Ag2TlBiI4Br2 (P1)

Ag2TlBiI4Br2 was derived from Na2TlBiI6 (R3) by replacing 33.3% of the I by Br in an ordered pattern, then replacing Na by Ag.

We optimised the atoms and lattice with plane-wave r2SCAN in our DFT code. We then ran the hybrid HSE06 (our DFT code) on the result. For comparison we relaxed it with PBEsol (our DFT code).

Computing times, on virtual CPUs of a shared AMD EPYC server
Method | k-points | One run
r2SCAN (our DFT code) | 4×4×4 | 3.4 min on 1 CPU
PBEsol (our DFT code) | 4×4×4 | 2.3 min on 1 CPU
MN15-L (VASP) | 4×4×4 | not given
r2SCAN+SOC (our DFT code) | 4×4×4 | 3 min on 4 CPUs
HSE06 (our DFT code) | 2×2×2 | 69 s on 1 CPU
DD-PBE0 (our DFT code) | 2×2×2 | 68 s on 1 CPU
One run is the wall time to compute the 10-atom cell from scratch, at fixed geometry with those k-points, plus any analysis of its bands, orbitals and charges, which differs between methods. One run of DD-PBE0 (our DFT code) leaves out the run for its permittivity.

Spin-orbit coupling is left out of the properties listed below, though the crystal holds Bi, I and Tl. The formation energy's elemental references include the Br2 molecule and the I2 molecule.

Property | r2SCAN | HSE06 | PBEsol
Band gap (eV) | 2.38 | 2.91 | 1.91
Formation energy (eV/atom) | −0.671 | n/a | −0.583
Volume per atom (Å³) | 38.69 | n/a | 36.71
Bulk modulus (GPa) | n/a | n/a | 15
Harmonic-mean electron mass (m_e) | 0.480 | n/a | 0.416

In r2SCAN the valence edge is mainly I p and Ag d. r2SCAN+SOC in our DFT code disagrees on the harmonic-mean electron mass, giving 0.646 m_e. Local-orbital rev-vdW-DF2 in the program CP2K has no result, as it failed a test of convergence. Local-orbital PBEsol+D3(BJ) in the program SIESTA has no result, as its relaxation didn't settle in 14 steps.

At 0 K, r2SCAN finds a vibration that is very soft or unstable.

Triclinic, P1 (No. 1), with a = 7.544 Å, b = 7.630 Å, c = 8.373 Å, α = 67.6°, β = 67.1°, γ = 64.4°
Ag (0.974, 0.075, 0.930), (0.407, 0.462, 0.618)
I (0.743, 0.436, 0.710), (0.391, 0.058, 0.780), (0.301, 0.592, 0.289), (0.694, 0.892, 0.216)
Br (0.057, 0.750, 0.763), (0.913, 0.301, 0.178)
Tl (0.195, 0.129, 0.438)
Bi (0.684, 0.665, 0.999)